Relaxed structures: KI

In KI, a fraction x of the K atoms was replaced by Cs. Every composition used one cell of 8 atoms with 4 of these sites, and the atoms and the lattice relaxed.

CsK3I4 (Pm-3m), relaxed in PBE (GPAW):
{"group": "Pm-3m", "cell": {"a": 7.399}, "sites": [["Cs", "1a", 0, 0, 0], ["I", "1b", 0.5, 0.5, 0.5], ["I", "3d", 0, 0, 0.5], ["K", "3c", 0, 0.5, 0.5]]}

CsKI2 (P4/mmm), relaxed in PBEsol (VASP):
{"group": "P4/mmm", "cell": {"a": 5.229, "c": 7.392}, "sites": [["Cs", "1a", 0, 0, 0], ["I", "1b", 0, 0, 0.5], ["I", "1c", 0.5, 0.5, 0], ["K", "1d", 0.5, 0.5, 0.5]]}

CsKI2 (P4/mmm), relaxed in PBE (GPAW):
{"group": "P4/mmm", "cell": {"a": 5.36, "c": 7.576}, "sites": [["Cs", "1a", 0, 0, 0], ["I", "1b", 0, 0, 0.5], ["I", "1c", 0.5, 0.5, 0], ["K", "1d", 0.5, 0.5, 0.5]]}

Cs3KI4 (Pm-3m), relaxed in PBE (GPAW):
{"group": "Pm-3m", "cell": {"a": 7.731}, "sites": [["Cs", "3c", 0, 0.5, 0.5], ["I", "1b", 0.5, 0.5, 0.5], ["I", "3d", 0, 0, 0.5], ["K", "1a", 0, 0, 0]]}
